Relaxed structures: K2UF6

Films of K2UF6 with (10-10) faces were cut to different thicknesses. Each has the bulk's composition, and bare surfaces. The in-plane lattice was held at the bulk's, and all atoms relaxed.

K2UF6 (P-62m), spin-polarized, relaxed in PBEsol:
{"group": "P-62m", "cell": {"a": 6.545, "c": 3.683}, "sites": [["F", "3f", 0, 0.7726, 0], ["F", "3g", 0, 0.3439, 0.5], ["K", "2c", "1/3", "2/3", 0], ["U", "1b", 0, 0, 0.5]]}

K2UF6 (P-62m), spin-polarized, relaxed in r2SCAN:
{"group": "P-62m", "cell": {"a": 6.548, "c": 3.707}, "sites": [["F", "3f", 0, 0.7728, 0], ["F", "3g", 0, 0.3461, 0.5], ["K", "2c", "1/3", "2/3", 0], ["U", "1b", 0, 0, 0.5]]}

The (10-10) surface of K2UF6 (P-62m), 5.7 Å film, spin-polarized, relaxed in PBEsol:
9
Lattice="6.5447 0 0 0 3.6834 0 0 0 16.899" pbc="T T F"
F 4.581 1.842 6.641
K 6.448 0 6.687
F 2.504 0 7.138
F 4.713 0 8.449
F 0.948 1.842 8.449
U 3.267 1.842 8.449
F 2.504 0 9.761
K 6.448 0 10.212
F 4.581 1.842 10.258

The (10-10) surface of K2UF6 (P-62m), 5.7 Å film, spin-polarized, relaxed in r2SCAN:
9
Lattice="6.5477 0 0 0 3.7071 0 0 0 16.899" pbc="T T F"
K 6.471 0 6.68
F 4.579 1.854 6.657
F 2.479 0 7.127
F 4.736 0 8.449
F 0.942 1.854 8.449
U 3.275 1.854 8.449
F 2.479 0 9.772
K 6.471 0 10.218
F 4.579 1.854 10.242

The (10-10) surface of K2UF6 (P-62m), 11.3 Å film, spin-polarized, relaxed in PBEsol:
18
Lattice="6.5447 0 0 0 3.6834 0 0 0 22.5669" pbc="T T F"
K 6.492 0 6.74
F 4.663 1.842 6.663
F 2.602 0 7.06
F 1.004 1.842 8.303
U 3.272 1.842 8.39
F 4.742 0 8.561
F 2.439 0 9.654
K 6.501 0 10.436
F 4.282 1.842 10.423
K 3.228 0 12.131
F 1.009 1.842 12.144
F 5.711 0 12.913
F 1.47 0 14.006
U 0 1.842 14.177
F 4.277 1.842 14.264
F 5.874 0 15.507
K 3.219 0 15.827
F 1.391 1.842 15.904

The (10-10) surface of K2UF6 (P-62m), 11.3 Å film, spin-polarized, relaxed in r2SCAN:
18
Lattice="6.5477 0 0 0 3.7071 0 0 0 22.5669" pbc="T T F"
K 6.511 0 6.736
F 4.646 1.854 6.676
F 2.565 0 7.051
F 0.993 1.854 8.323
U 3.279 1.854 8.395
F 4.761 0 8.555
F 2.431 0 9.673
K 6.513 0 10.424
F 4.313 1.854 10.401
K 3.239 0 12.143
F 1.039 1.854 12.166
F 5.705 0 12.894
F 1.487 0 14.012
U 0.005 1.854 14.172
F 4.267 1.854 14.244
F 5.839 0 15.516
K 3.237 0 15.831
F 1.373 1.854 15.891

The (10-10) surface of K2UF6 (P-62m), 22.7 Å film, spin-polarized, relaxed in PBEsol:
36
Lattice="6.5447 0 0 0 3.6834 0 0 0 33.9028" pbc="T T F"
K 6.522 0 6.735
F 4.691 1.842 6.663
F 2.625 0 7.071
F 1.032 1.842 8.321
U 3.306 1.842 8.399
F 4.775 0 8.551
F 2.484 0 9.668
K 6.543 0 10.393
F 4.329 1.842 10.416
K 3.235 0 12.184
F 1.073 1.842 12.156
F 5.755 0 12.842
F 1.455 0 14.102
F 4.263 1.842 14.132
U 6.51 1.842 14.125
F 5.777 0 15.417
K 3.242 0 15.993
F 1.104 1.842 16.063
F 4.377 1.842 17.84
K 6.514 0 17.91
F 2.505 0 18.486
F 4.727 0 19.801
F 0.99 1.842 19.771
U 3.238 1.842 19.778
F 2.482 0 21.06
K 6.508 0 21.719
F 4.346 1.842 21.747
K 3.271 0 23.51
F 1.057 1.842 23.486
F 5.756 0 24.235
F 1.503 0 25.351
U 0.034 1.842 25.504
F 4.304 1.842 25.582
F 5.897 0 26.831
K 3.25 0 27.167
F 1.418 1.842 27.24

The (10-10) surface of K2UF6 (P-62m), 22.7 Å film, spin-polarized, relaxed in r2SCAN:
36
Lattice="6.5477 0 0 0 3.7071 0 0 0 33.9028" pbc="T T F"
F 4.682 1.854 6.645
K 6.525 0 6.707
F 2.618 0 7.077
F 1.014 1.854 8.326
U 3.309 1.854 8.405
F 4.777 0 8.539
F 2.491 0 9.673
K 0.002 0 10.38
F 4.351 1.854 10.426
F 1.09 1.854 12.147
K 3.239 0 12.194
F 5.763 0 12.838
F 1.455 0 14.107
F 4.249 1.854 14.125
U 6.513 1.854 14.123
F 5.777 0 15.413
K 3.242 0 15.997
F 1.107 1.854 16.078
F 4.381 1.854 17.824
K 6.516 0 17.905
F 2.503 0 18.49
F 4.728 0 19.796
F 0.976 1.854 19.778
U 3.239 1.854 19.78
F 2.489 0 21.065
K 6.512 0 21.708
F 4.364 1.854 21.756
K 3.276 0 23.522
F 1.077 1.854 23.477
F 5.765 0 24.23
F 1.503 0 25.364
U 0.035 1.854 25.498
F 4.288 1.854 25.577
F 5.892 0 26.826
K 3.251 0 27.196
F 1.408 1.854 27.258
